Relaxed structures: MgSiP2

The crystal structure of MgSiP2 was changed from Pna21 to R-3m or I-42d. The composition was held, and the atoms and the lattice relaxed within each structure's symmetry.

MgSiP2 (R-3m), relaxed in PBEsol (VASP):
{"group": "R-3m", "cell": {"a": 3.483, "c": 18.71}, "sites": [["Mg", "3a", 0, 0, 0], ["P", "6c", 0, 0, 0.2375], ["Si", "3b", 0, 0, 0.5]]}
